Relaxed structures: CsRbTiF6

Films of CsRbTiF6 with (11-20) faces were cut to different thicknesses. Each has the bulk's composition, and bare surfaces. The in-plane lattice was held at the bulk's, and all atoms relaxed.

The (11-20) surface of CsRbTiF6 (P3m1), 6.0 Å film, relaxed in PBEsol (Quantum ESPRESSO):
18
Lattice="4.9135 0 0 0 10.4623 0 0 0 18.7298" pbc="T T F"
F 3.792 4.564 6.799
F 1.102 6.074 6.881
Cs 3.405 1.891 7.7
F 0.964 3.629 8.043
Ti 4.9 5.254 8.063
Rb 1.569 8.443 8.083
F 3.933 6.867 8.219
F 1.057 0.66 9.178
F 3.845 9.7 9.257
F 3.845 4.468 9.472
F 1.057 5.891 9.552
F 3.933 1.636 10.51
Rb 1.569 3.212 10.647
Ti 4.9 0.023 10.666
F 0.964 8.86 10.686
Cs 3.405 7.122 11.029
F 1.102 0.843 11.849
F 3.792 9.795 11.931

The (11-20) surface of CsRbTiF6 (P3m1), 9.1 Å film, relaxed in PBEsol (Quantum ESPRESSO):
27
Lattice="4.9135 0 0 0 10.4623 0 0 0 21.7495" pbc="T T F"
F 3.877 4.474 6.532
F 1.151 6.063 6.641
Ti 0.012 5.244 7.796
Cs 3.331 1.977 7.906
F 0.988 3.627 7.946
F 3.956 6.869 7.923
Rb 1.6 8.354 8.126
F 3.823 4.49 9.193
F 1.054 5.942 9.274
F 1.027 0.761 9.513
F 3.833 9.712 9.513
Ti 4.884 0.014 10.875
F 3.856 1.58 10.875
Rb 1.284 3.627 10.875
Cs 3.526 6.849 10.875
F 1.021 8.914 10.875
F 1.027 0.761 12.237
F 3.833 9.712 12.236
F 1.054 5.942 12.475
F 3.823 4.49 12.557
Rb 1.6 8.354 13.623
Cs 3.331 1.977 13.844
F 0.988 3.627 13.803
F 3.956 6.869 13.826
Ti 0.012 5.244 13.954
F 1.151 6.063 15.109
F 3.877 4.474 15.217

The (11-20) surface of CsRbTiF6 (P3m1), 12.1 Å film, relaxed in PBEsol (Quantum ESPRESSO):
36
Lattice="4.9135 0 0 0 10.4623 0 0 0 24.7692" pbc="T T F"
F 3.852 4.51 6.643
F 1.139 6.032 6.763
Cs 3.311 1.978 7.813
Ti 4.9 5.247 7.932
F 3.943 6.87 8.045
F 0.956 3.624 8.066
Rb 1.609 8.351 8.098
F 1.052 0.661 9.268
F 3.79 4.492 9.316
F 1.03 5.943 9.41
F 3.855 9.665 9.371
Ti 0.014 0.002 10.691
F 3.906 1.575 10.673
F 1.056 8.903 10.788
Rb 1.355 3.589 10.911
Cs 3.474 6.926 11.013
F 1.094 0.828 11.978
F 3.883 9.732 12.068
F 3.883 4.501 12.701
F 1.094 6.059 12.791
Cs 3.474 1.695 13.757
Rb 1.355 8.82 13.858
F 1.056 3.672 13.981
Ti 0.014 5.233 14.078
F 3.906 6.806 14.096
F 1.03 0.712 15.359
F 3.855 4.434 15.399
F 1.052 5.892 15.501
F 3.79 9.723 15.454
F 3.943 1.639 16.725
Rb 1.609 3.12 16.671
F 0.956 8.855 16.703
Ti 4.9 0.016 16.837
Cs 3.311 7.209 16.956
F 1.139 0.801 18.006
F 3.852 9.742 18.126
